Relaxed structures: CaZn2Sn2

Films of CaZn2Sn2 with (100) faces were cut to different thicknesses. Each has the bulk's composition, and bare surfaces. Indices refer to the conventional cell of the ordered crystal (I4/mmm). The in-plane lattice was held at the bulk's, and all atoms relaxed.

CaZn2Sn2 (I4/mmm), relaxed in PBEsol (VASP):
{"group": "I4/mmm", "cell": {"a": 4.491, "c": 11.321}, "sites": [["Ca", "2a", 0, 0, 0], ["Sn", "4d", 0, 0.5, 0.25], ["Zn", "4e", 0, 0, 0.396]]}

The (100) surface of CaZn2Sn2 (I4/mmm), 4.5 Å film, relaxed in r2SCAN (VASP):
10
Lattice="11.3848 0 0 0 4.5242 0 0 0 15.2428" pbc="T T F"
Zn 1.223 2.262 6.436
Zn 10.162 2.262 6.436
Sn 3.012 0 6.468
Sn 8.373 0 6.468
Ca 5.692 2.262 7.089
Ca 0 0 8.154
Zn 4.47 0 8.807
Zn 6.915 0 8.807
Sn 2.681 2.262 8.775
Sn 8.704 2.262 8.775

The (100) surface of CaZn2Sn2 (I4/mmm), 4.5 Å film, relaxed in PBEsol (VASP):
10
Lattice="11.3197 0 0 0 4.4913 0 0 0 15.2428" pbc="T T F"
Zn 1.225 2.246 6.432
Zn 10.094 2.246 6.432
Sn 2.995 0 6.465
Sn 8.325 0 6.465
Ca 5.66 2.246 7.105
Ca 0 0 8.137
Zn 4.435 0 8.811
Zn 6.885 0 8.811
Sn 2.665 2.246 8.778
Sn 8.655 2.246 8.778

The (100) surface of CaZn2Sn2 (I4/mmm), 6.7 Å film, relaxed in r2SCAN (VASP):
15
Lattice="11.3848 0 0 0 4.5242 0 0 0 17.4856" pbc="T T F"
Sn 2.922 0 6.285
Sn 8.463 0 6.285
Zn 1.244 2.262 6.483
Zn 10.141 2.262 6.483
Ca 5.692 2.262 6.702
Ca 0 0 8.743
Zn 4.452 0 8.743
Zn 6.933 0 8.743
Sn 2.826 2.262 8.743
Sn 8.558 2.262 8.743
Ca 5.692 2.262 10.783
Zn 1.244 2.262 11.003
Zn 10.141 2.262 11.003
Sn 2.922 0 11.201
Sn 8.463 0 11.201

The (100) surface of CaZn2Sn2 (I4/mmm), 6.7 Å film, relaxed in PBEsol (VASP):
15
Lattice="11.3197 0 0 0 4.4913 0 0 0 17.4856" pbc="T T F"
Sn 2.913 0 6.311
Sn 8.406 0 6.311
Zn 1.235 2.246 6.488
Zn 10.085 2.246 6.488
Ca 5.66 2.246 6.739
Ca 0 0 8.743
Zn 4.429 0 8.743
Zn 6.891 0 8.743
Sn 2.804 2.246 8.743
Sn 8.516 2.246 8.743
Ca 5.66 2.246 10.747
Zn 1.235 2.246 10.997
Zn 10.085 2.246 10.997
Sn 2.913 0 11.175
Sn 8.406 0 11.175

The (100) surface of CaZn2Sn2 (I4/mmm), 9.0 Å film, relaxed in r2SCAN (VASP):
20
Lattice="11.3848 0 0 0 4.5242 0 0 0 19.7284" pbc="T T F"
Sn 2.939 0 6.386
Sn 8.446 0 6.386
Zn 1.204 2.262 6.491
Zn 10.181 2.262 6.491
Ca 5.692 2.262 6.847
Ca 0 0 8.619
Sn 2.859 2.262 8.657
Sn 8.526 2.262 8.657
Zn 4.491 0 8.829
Zn 6.894 0 8.829
Zn 1.202 2.262 10.899
Zn 10.183 2.262 10.899
Sn 2.833 0 11.071
Sn 8.552 0 11.071
Ca 5.692 2.262 11.11
Ca 0 0 12.881
Zn 4.488 0 13.237
Zn 6.896 0 13.237
Sn 2.754 2.262 13.342
Sn 8.631 2.262 13.342

The (100) surface of CaZn2Sn2 (I4/mmm), 9.0 Å film, relaxed in PBEsol (VASP):
20
Lattice="11.3197 0 0 0 4.4913 0 0 0 19.7284" pbc="T T F"
Sn 2.907 0 6.373
Sn 8.413 0 6.373
Zn 1.208 2.246 6.483
Zn 10.112 2.246 6.483
Ca 5.66 2.246 6.861
Ca 0 0 8.655
Sn 2.825 2.246 8.675
Sn 8.494 2.246 8.675
Zn 4.457 0 8.794
Zn 6.863 0 8.794
Zn 1.203 2.246 10.934
Zn 10.117 2.246 10.934
Sn 2.835 0 11.053
Sn 8.485 0 11.053
Ca 5.66 2.246 11.073
Ca 0 0 12.867
Zn 4.452 0 13.245
Zn 6.868 0 13.245
Sn 2.753 2.246 13.355
Sn 8.567 2.246 13.355
